Computed properties of Ba2SrAg3O6 (C2/m)

Ba2SrAg3O6 was modelled from SrAgO2 (P4/mmm) by replacing 66.7% of the Sr by Ba in an ordered pattern.

The DFT code relaxed the cell in r2SCAN, with the DFT code's soft PAW datasets, plane waves to 500 eV, Gaussian smearing of 0.1 eV. A copy was also relaxed with the hybrid HSEsol, PBEsol and the machine-learned potential MACE-MPA-0.

Computing times, on virtual CPUs of a shared AMD EPYC server
Method | k-points | One run
r2SCAN | 7×7×5 | 2.4 min on 1 CPU
PBEsol | 7×7×5 | 78 s on 1 CPU
HSEsol | 7×7×5 | 68 s on 8 CPUs
MACE-MPA-0 | n/a | under 1 s on 1 CPU
One run is the wall time to compute the 12-atom cell from scratch, at fixed geometry with those k-points, plus any analysis of its bands, orbitals and charges, which differs between methods.

HSEsol tends to make a metal's bands too wide and its moments too large, so a GGA is often nearer to measurement. HSEsol is HSE06's screened hybrid on PBEsol in place of PBE. The density of states is a broadened average over interpolated bands, and can be 20% or more from the value at the Fermi level itself.

data_Ba2SrAg3O6
_symmetry_space_group_name_H-M 'C2/m'
_symmetry_Int_Tables_number 12
_cell_length_a 9.361
_cell_length_b 6.009
_cell_length_c 6.969
_cell_angle_alpha 90
_cell_angle_beta 99.44
_cell_angle_gamma 90
loop_
_atom_site_label
_atom_site_fract_x
_atom_site_fract_y
_atom_site_fract_z
O1 0.4236 0.2565 0.1801
O2 0.25 0.25 0.5
Ba1 0.6682 0 0.1683
Sr1 0 0 0.5
Ag1 0 0 0
Ag2 0.3371 0 0.338

Property | r2SCAN | HSEsol | PBEsol | MACE-MPA-0
Formation energy (eV/atom) | −1.629 | n/a | −1.518 | −1.558
Volume per atom (Å³) | 16.11 | 15.52 | 15.70 | 16.85
Bulk modulus (GPa) | 97 | n/a | 99 | 73
Density of states within 0.4 eV of E_F (states/eV per atom) | 0.16 | 0.13 | 0.19 | n/a
Shear modulus (GPa) | 51 | n/a | 51 | 40
Debye temperature from elasticity (K) | 362 | n/a | 360 | 321

It has no band gap in r2SCAN, and the states at the Fermi level are mainly O p and Ag d. It has none in HSEsol either.

At 0 K, PBEsol finds no imaginary vibration at the zone centre, though MACE-MPA-0 finds it unstable, with imaginary vibration at the zone centre (down to 56i cm⁻¹). Its r2SCAN energy of mixing from SrAgO2 and BaAgO2 in the P4/mmm structure is +6 meV/atom.